Relaxed structures: MnFeNi6

In MnFeNi6, one Mn atom in 4 was replaced by Ti or Zn. All runs used one cell of 32 atoms, in which the atoms and the lattice relaxed.

MnFeNi6 (Fm-3m), spin-polarized, relaxed in PBEsol (VASP):
{"group": "Fm-3m", "cell": {"a": 6.997}, "sites": [["Fe", "4b", 0, 0, 0.5], ["Mn", "4a", 0, 0, 0], ["Ni", "24d", 0, 0.25, 0.25]]}

Ti substituting for Mn in MnFeNi6 (Fm-3m), 1 in 4, spin-polarized, relaxed in PBEsol (VASP):
{"group": "Pm-3m", "cell": {"a": 7.009}, "sites": [["Fe", "1b", 0.5, 0.5, 0.5], ["Fe", "3d", 0, 0, 0.5], ["Mn", "3c", 0, 0.5, 0.5], ["Ni", "12i", 0, 0.2511, 0.2511], ["Ni", "12j", 0.2502, 0.2502, 0.5], ["Ti", "1a", 0, 0, 0]]}

Zn substituting for Mn in MnFeNi6 (Fm-3m), 1 in 4, spin-polarized, relaxed in PBEsol (VASP):
{"group": "Pm-3m", "cell": {"a": 6.997}, "sites": [["Fe", "1b", 0.5, 0.5, 0.5], ["Fe", "3d", 0, 0, 0.5], ["Mn", "3c", 0, 0.5, 0.5], ["Ni", "12i", 0, 0.2511, 0.2511], ["Ni", "12j", 0.2501, 0.2501, 0.5], ["Zn", "1a", 0, 0, 0]]}
